Relaxed structures: In4GaAlP6

Shear strain was applied to In4GaAlP6 between [001] and [010]. The strain is the decrease of the right angle between them, in hundredths of a radian. Indices refer to the conventional cell of the ordered crystal (Cm). On the tetragonal axes of the simpler crystal in which Al and Ga aren't told apart, [001] is of the type <100> and [010] is of the type <100>. Only the atoms relaxed in the strained cells.

In4GaAlP6 (Cm), +1.12% shear strain between [001] and [010], relaxed in PBEsol:
12
Lattice="0.0227 4.0518 0 -8.104 -0.0454 0 2.0147 -2.0146 8.6139" pbc="T T T"
Al 0 0 0.002
P -4.041 2.003 1.281
P 0.012 2.026 1.275
In -6.067 1.993 2.801
In -2.014 2.014 2.798
P -6.078 -0.033 4.309
P -2.026 -0.012 4.304
In -4.049 -0.022 5.814
In -0.003 0 5.815
P -4.038 2.004 7.335
P 0.009 2.025 7.336
Ga -2.038 -2.037 8.613

In4GaAlP6 (Cm), +2.25% shear strain between [001] and [010], relaxed in PBEsol:
12
Lattice="0.0456 4.0518 0 -8.104 -0.0912 0 2.0032 -2.0031 8.6139" pbc="T T T"
Al 0 0 0.002
P -4.03 1.98 1.281
P 0.024 2.026 1.275
In -6.056 1.959 2.801
In -2.002 2.002 2.798
P -6.078 -0.067 4.309
P -2.026 -0.024 4.304
In -4.049 -0.045 5.814
In -0.003 -0.001 5.815
P -4.027 1.981 7.335
P 0.021 2.025 7.336
Ga -2.049 -2.049 8.613

In4GaAlP6 (Cm), +3.38% shear strain between [001] and [010], relaxed in PBEsol:
12
Lattice="0.0685 4.0518 0 -8.104 -0.137 0 1.9918 -1.9917 8.6139" pbc="T T T"
Al 0 0 0.002
P -4.019 1.958 1.281
P 0.035 2.026 1.275
In -6.044 1.925 2.801
In -1.991 1.99 2.798
P -6.078 -0.101 4.309
P -2.026 -0.036 4.304
In -4.049 -0.067 5.814
In -0.003 -0.001 5.815
P -4.016 1.959 7.335
P 0.032 2.024 7.336
Ga -2.061 -2.06 8.613
